Relaxed structures: LiCrS2

In LiCrS2, every Cr atom was replaced by Ti, V or Fe. Each began in the structure of LiCrS2, and the atoms and the lattice relaxed within its symmetry.

LiFeS2 (C2/m), spin-polarized, relaxed in PBEsol (VASP):
{"group": "C2/m", "cell": {"a": 5.837, "b": 3.381, "c": 5.575, "beta": 90.1}, "sites": [["Fe", "2a", 0, 0, 0], ["Li", "2c", 0, 0, 0.5], ["S", "4i", 0.1657, 0.5, 0.2077]]}

LiTiS2 (C2/m), held on the lattice of LiCrS2, relaxed in PBEsol (VASP):
{"group": "C2/m", "cell": {"a": 5.819, "b": 3.441, "c": 5.958, "beta": 90.46}, "sites": [["Li", "2c", 0, 0, 0.5], ["S", "4i", 0.1658, 0.5, 0.2429], ["Ti", "2a", 0, 0, 0]]}
